Crystal record: Mg2AgGaSe2S2 (Fmm2)

Mg2AgGaSe2S2 was derived from Mg2AgGaS4 (I-42m) by replacing 50% of the S by Se in an ordered pattern.

How was it computed?
Structure relaxed by HSE06 in the program VASP. Relaxed separately: r2SCAN (VASP) and the machine-learned potential SevenNet-l3i5.

Computing times, on virtual CPUs of a shared Intel Xeon server
Method | k-points | One run
HSE06 (VASP) | 2×2×2 | 5.1 min on 1 CPU
r2SCAN (VASP) | 6×6×6 | 6.2 min on 1 CPU
r2SCAN+rVV10 (VASP) | 6×6×6 | 3.3 min on 4 CPUs
TASK (VASP) | 6×6×6 | 4.5 min on 1 CPU
RS-DDH (VASP) | 4×4×4 | 6.3 min on 16 CPUs
SevenNet-l3i5 | n/a | under 1 s on 1 CPU
One run is the wall time to compute the 8-atom cell from scratch, at fixed geometry with those k-points, plus any analysis of its bands, orbitals and charges, which differs between methods. One run of RS-DDH (VASP) leaves out the run for its permittivity. Semilocal runs correct the energies, forces and stresses of HSE06 (VASP) for a coarse k-mesh, and a single run's time leaves them out.

The formation energy's elemental references include the S8 molecule. Optical values are for the mean permittivity over polarisations, from direct transitions, broadened by 0.1 eV or more, and lack excitons, local fields and phonons. They have a k-mesh of their own (10×10×10), which can leave them a few per cent off. For HSE06 they come from its own bands, often on a coarser mesh. The onset of absorption is not the band gap. In tests on known crystals, it was typically 23% too low in PBEsol and 8% too low in r2SCAN, but 9% too high with the hybrid HSE06. In tests on transparent crystals, the index at 589 nm was typically 11% too high in PBEsol and 6% too high in r2SCAN, and 3 or 4% off with the hybrid HSE06. The HSE06 k-mesh is coarse, which can put its gap about 0.1 eV off.

Where are the atoms?
The crystal is orthorhombic (Fmm2). Its primitive cell in fractional coordinates:
a, b, c = 6.914, 6.914, 6.918 Å; α, β, γ = 129.78°, 129.78°, 73.71°
Mg 0.2586 0.7586 0.5
Mg 0.7586 0.2586 0.5
S 0.1507 0.601 0
S 0.601 0.1507 0
Se 0.3887 0.3887 0.5306
Se 0.8581 0.8581 0.4694
Ga 0.4971 0.4971 0
Ag 0.9872 0.9872 0

What is known of its stability?
At 0 K, PBEsol in the program VASP finds no imaginary vibration at the zone centre. Its HSE06 energy of mixing from Mg2AgGaS4 and Mg2AgGaSe4 in the I-42m structure is +6 meV/atom.

What does the calculation predict?
Band gap (eV): HSE06 gives 2.89, r2SCAN gives 2.25
Formation energy (eV/atom): HSE06 gives −1.043, r2SCAN gives −1.070, SevenNet-l3i5 gives −0.900
Volume per atom (Å³): HSE06 gives 23.83, r2SCAN gives 23.69, SevenNet-l3i5 gives 24.41
Onset of strong absorption (10 per μm), in eV: HSE06 gives 3.95, r2SCAN gives 3.28
Reflectance at 589 nm (%): HSE06 gives 15.5, r2SCAN gives 18.6
Refractive index at 589 nm: HSE06 gives 2.30, r2SCAN gives 2.51